Relaxed structures: Ca3Co2O6

In Ca3Co2O6, every Co atom was replaced by V, Fe, Ni or Ir. Each began in the structure of Ca3Co2O6, and the atoms and the lattice relaxed within its symmetry.

Ca3Co2O6 (R-3c), spin-polarized, relaxed in r2SCAN (VASP):
{"group": "R-3c", "cell": {"a": 9.05, "c": 10.41}, "sites": [["Ca", "18e", 0, 0.3691, 0.25], ["Co", "6a", 0, 0, 0.25], ["Co", "6b", 0, 0, 0], ["O", "36f", 0.021, 0.174, 0.3854]]}

Ca3Co2O6 (R-3c), spin-polarized, relaxed in PBEsol (VASP):
{"group": "R-3c", "cell": {"a": 8.993, "c": 10.319}, "sites": [["Ca", "18e", 0, 0.3682, 0.25], ["Co", "6a", 0, 0, 0.25], ["Co", "6b", 0, 0, 0], ["O", "36f", 0.0235, 0.1763, 0.3881]]}

Ca3V2O6 (R-3c), spin-polarized, relaxed in PBEsol (VASP) (doubtful):
{"group": "R-3c", "cell": {"a": 9.146, "c": 10.385}, "sites": [["Ca", "18e", 0, 0.3641, 0.25], ["O", "36f", 0.0235, 0.1771, 0.3832], ["V", "6a", 0, 0, 0.25], ["V", "6b", 0, 0, 0]]}

Ca3Fe2O6 (R-3c), spin-polarized, relaxed in PBEsol (VASP):
{"group": "R-3c", "cell": {"a": 9.048, "c": 10.352}, "sites": [["Ca", "18e", 0, 0.3671, 0.25], ["Fe", "6a", 0, 0, 0.25], ["Fe", "6b", 0, 0, 0], ["O", "36f", 0.0226, 0.1771, 0.3882]]}

Ca3Ni2O6 (R-3c), spin-polarized, relaxed in PBEsol (VASP):
{"group": "R-3c", "cell": {"a": 8.947, "c": 10.495}, "sites": [["Ca", "18e", 0, 0.3678, 0.25], ["Ni", "6a", 0, 0, 0.25], ["Ni", "6b", 0, 0, 0], ["O", "36f", 0.029, 0.1788, 0.3913]]}

Ca3Ir2O6 (R-3c), relaxed in PBEsol (VASP):
{"group": "R-3c", "cell": {"a": 8.832, "c": 11.858}, "sites": [["Ca", "18e", 0, 0.3593, 0.25], ["Ir", "6a", 0, 0, 0.25], ["Ir", "6b", 0, 0, 0], ["O", "36f", 0.024, 0.1756, 0.3812]]}

Ca3Ir2O6 (R-3c), held on the lattice of Ca3Co2O6, spin-polarized, relaxed in r2SCAN (VASP):
{"group": "R-3c", "cell": {"a": 9.05, "c": 10.41}, "sites": [["Ca", "18e", 0, 0.3771, 0.25], ["Ir", "6a", 0, 0, 0.25], ["Ir", "6b", 0, 0, 0], ["O", "36f", 0.0406, 0.1937, 0.3827]]}

Ca3Ir2O6 (R-3c), held on the lattice of Ca3Co2O6, spin-polarized, relaxed in PBEsol (VASP) (doubtful):
{"group": "R-3c", "cell": {"a": 8.993, "c": 10.318}, "sites": [["Ca", "18e", 0, 0.3757, 0.25], ["Ir", "6a", 0, 0, 0.25], ["Ir", "6b", 0, 0, 0], ["O", "36f", 0.0401, 0.1967, 0.3864]]}
